Crystal record: AgCu2Sn (Fm-3m)

The starting structure is that of Cu3Sn (Fm-3m), with 1/3 of the Cu replaced by Ag in one ordered arrangement.

Method
Structure relaxed by PBE in the program GPAW. Relaxed separately: the machine-learned potential PET-MAD-S 1.6.

Computing times, on virtual CPUs of a shared server
Method | k-points | One run
PBE (GPAW) | 10×10×10 | 46 s on 2 CPUs
r2SCAN+rVV10 (VASP) | 10×10×10 | not given
PET-MAD-S 1.6 | n/a | under 1 s on 1 CPU
One run is the wall time to compute the 4-atom cell from scratch, at fixed geometry with those k-points, plus any analysis of its bands, orbitals and charges, which differs between methods.

A machine-learned potential finds that this structure, once disturbed, distorts and gains at least 7 meV per atom. The density of states is a broadened average over interpolated bands, and can be 20% or more from the value at the Fermi level itself. PBE: This metal's shear constants change too much with the k-mesh or smearing to give. The Fermi velocity is from interpolated bands, which at times puts it 10 to 20% too low.

Structure
data_AgCu2Sn
_symmetry_space_group_name_H-M 'Fm-3m'
_symmetry_Int_Tables_number 225
_cell_length_a 6.384
_cell_length_b 6.384
_cell_length_c 6.384
_cell_angle_alpha 90
_cell_angle_beta 90
_cell_angle_gamma 90
loop_
_atom_site_label
_atom_site_fract_x
_atom_site_fract_y
_atom_site_fract_z
Cu1 0.25 0.25 0.25
Ag1 0 0 0.5
Sn1 0 0 0

Properties
Formation energy (eV/atom): PBE gives 0.055, PET-MAD-S 1.6 gives 0.085
Volume per atom (Å³): PBE gives 16.26, PET-MAD-S 1.6 gives 15.66
Bulk modulus (GPa): PBE gives 95, PET-MAD-S 1.6 gives 104
Density of states at E_F (states/eV per atom): PBE gives 0.22
Highest phonon at Γ (cm⁻¹): PBE gives 149, PET-MAD-S 1.6 gives 154
Mean Fermi velocity (10⁵ m/s): PBE gives 11.8

It has no band gap in PBE.

Stability
At 0 K, PBE finds no imaginary vibration at the zone centre, though PET-MAD-S 1.6 finds it unstable, with imaginary vibration in a supercell of 32 atoms (down to 39i cm⁻¹). In PBE it is unstable against its elements.